Monoclinic Hf3Cd2HgGa6 from first principles

Hf3Cd2HgGa6 was derived from HfZnGa2 (P4/mmm) by replacing Zn by Hg, then replacing 66.7% of the Hg by Cd in an ordered pattern.

The geometry is from r2SCAN (VASP, 450 eV cutoff) under symmetry constraints. Values from PBEsol (GPAW) and the machine-learned potential MACE-MPA-0 follow a separate relaxation.

Computing times, on virtual CPUs of a shared Intel Xeon server
Method | k-points | One run
r2SCAN (VASP) | 6×6×5 | not given
r2SCAN (GPAW) | 6×6×5 | 5 min on 8 CPUs
PBEsol (GPAW) | 6×6×5 | 2.1 min on 6 CPUs
MVS (VASP) | 6×6×5 | not given
MACE-MPA-0 | n/a | under 1 s on 1 CPU
One run is the wall time to compute the 12-atom cell from scratch, at fixed geometry with those k-points, plus any analysis of its bands, orbitals and charges, which differs between methods.

The density of states is a broadened average over interpolated bands, and can be 20% or more from the value at the Fermi level itself. The k-mesh alone can make changes of about 3% in the density of states, so its trend here is hardly resolved.

Monoclinic, C2/m (No. 12), with a = 10.011 Å, b = 5.993 Å, c = 7.197 Å, β = 93.2°
Cd 4i (0.1671, 0, 0.668)
Hg 2b (0, 1/2, 0)
Ga 8j (0.0835, 0.248, 0.336), 4e (1/4, 1/4, 0)
Hf 4i (1/3, 0, 0.332), 2a (0, 0, 0)

At 0 K, MACE-MPA-0 finds no imaginary vibration in a supercell of 48 atoms.

Formation energy (eV/atom): r2SCAN gives −0.262, PBEsol gives −0.325, MACE-MPA-0 gives −0.257
Volume per atom (Å³): r2SCAN gives 17.96, PBEsol gives 17.71, MACE-MPA-0 gives 18.36
Bulk modulus (GPa): MACE-MPA-0 gives 97
Density of states within 0.4 eV of E_F (states/eV per atom): r2SCAN gives 0.30, PBEsol gives 0.32

It has no band gap in r2SCAN, and the states at the Fermi level are mainly Hf d and Ga p.